Crystal record: ZrTi3CrN5 (I4mm)

ZrTi3CrN5 was modelled from ZrTi3VN5 (I4mm; itself made from TiN by substitution) by replacing V by Cr.

Method
The geometry is from PBE (420 eV cutoff) under symmetry constraints. Values from the machine-learned potential MACE-MPA-0 follow a separate relaxation.

Computing times, on virtual CPUs of a shared Intel Xeon (Granite Rapids) server
Method | k-points | One run
PBE | 9×9×9 | 2.6 min on 2 CPUs
r2SCAN | 9×9×9 | 4.4 min on 2 CPUs
HSE06 | 5×5×5 | 2.9 min on 4 CPUs
MACE-MPA-0 | n/a | under 1 s on 1 CPU
One run is the wall time to compute the 10-atom cell from scratch, at fixed geometry with those k-points, plus any analysis of its bands, orbitals and charges, which differs between methods.

The density of states is a broadened average over interpolated bands, and can be 20% or more from the value at the Fermi level itself. Bulk ZrTi3CrN5 was computed with parallel spins. At its relaxed geometry under PBE, the lower of two antiparallel starts ends within 15 meV per magnetic atom, so the true order is left open.

Structure
The crystal is tetragonal (I4mm). Its primitive cell in fractional coordinates:
a, b, c = 3.065, 3.065, 10.944 Å; α, β, γ = 98.05°, 81.95°, 90°
N 0.1046 0.8954 0.7907
N 0.6995 0.3005 0.601
N 0.298 0.702 0.404
N 0.8964 0.1036 0.2071
N 0.5014 0.4986 0.9972
Ti 0.1992 0.8008 0.6017
Ti 0.799 0.201 0.4021
Ti 0.3941 0.6059 0.2119
Cr 0.6051 0.3949 0.7899
Zr 0.0028 0.9972 0.9944

Properties
Property | Method and value
Formation energy (eV/atom) | PBE gives −1.413, MACE-MPA-0 gives −1.457
Spin moment per atom (μB) | PBE gives 0.23
Volume per atom (Å³) | PBE gives 10.08, MACE-MPA-0 gives 10.09
Bulk modulus (GPa) | MACE-MPA-0 gives 243
Density of states at E_F (states/eV per atom) | PBE gives 0.38

It has no band gap in PBE, and the states at the Fermi level are mainly Ti d and Cr d.

Stability
At 0 K, MACE-MPA-0 finds no imaginary vibration in a supercell of 40 atoms.